Computed properties of NiPdAl (P4/mbm)

NiPdAl was built from Co2B (I4/mcm) by replacing Co by Pd, then replacing B by Al, then making a 1 + 1 superlattice of Pd and Ni (001) planes.

Structure relaxed by r2SCAN in our DFT code. Relaxed separately: the hybrid HSE06 (our DFT code), the machine-learned potential MACE-MPA-0 and the hybrid HSE12s (our DFT code).

Computing times, on virtual CPUs of a shared AMD EPYC server
Method | k-points | One run
r2SCAN (our DFT code) | 6×5×5 | 44 s on 1 CPU
r2SCAN (VASP) | 6×5×5 | not given
r2SCAN (our DFT code, second run) | 6×5×5 | 29 s on 1 CPU
HSE06 (our DFT code) | 6×5×5 | 42 s on 6 CPUs
HSE12s (our DFT code) | 6×5×5 | 37 s on 6 CPUs
MACE-MPA-0 | n/a | under 1 s on 1 CPU
PBEsol+DMFT (w2dynamics) | 8×6×6 | not given
One run is the wall time to compute the 12-atom cell from scratch, at fixed geometry with those k-points, plus any analysis of its bands, orbitals and charges, which differs between methods. DMFT's k-points and times are for primitive cells, which can have fewer atoms, and one run covers its bands and all the iterations of its loop.

The properties listed below are for a state with no moment on Ni. HSE06 tends to make a metal's bands too wide and its moments too large, so a GGA is often nearer to measurement. HSE12s tends to make a metal's bands too wide and its moments too large, so a GGA is often nearer to measurement. HSE12s is a refit of the screened hybrid HSE06, with more exact exchange of half the range. The density of states is a broadened average over interpolated bands, and can be 20% or more from the value at the Fermi level itself.

data_NiPdAl
_symmetry_space_group_name_H-M 'P4/mbm'
_symmetry_Int_Tables_number 127
_cell_length_a 5.609
_cell_length_b 5.609
_cell_length_c 5.129
_cell_angle_alpha 90
_cell_angle_beta 90
_cell_angle_gamma 90
loop_
_atom_site_label
_atom_site_fract_x
_atom_site_fract_y
_atom_site_fract_z
Al1 0 0 0.2401
Ni1 0.3469 0.1531 0
Pd1 0.1645 0.3355 0.5

At 0 K, PBEsol in our DFT code finds it unstable against strain.

Property | r2SCAN | HSE06 | MACE-MPA-0 | HSE12s
Formation energy (eV/atom) | −0.394 | −0.500 | −0.414 | n/a
Volume per atom (Å³) | 13.44 | 13.47 | 13.91 | 13.40
Density of states within 0.4 eV of E_F (states/eV per atom) | 0.51 | 0.32 | n/a | 0.31

It has no band gap in r2SCAN. It has none in HSE06 or HSE12s either. The force field EAM has no result, as it relaxes the crystal to another structure. Dynamical mean-field theory (PBEsol+DMFT in w2dynamics; U = 8.5 eV and J = 0.93 eV on Ni d) describes the paramagnet at 600 K. Such results depend on U and J. The paramagnet is a Fermi liquid. It has a mass enhancement of 1.4 and no large unscreened d moment.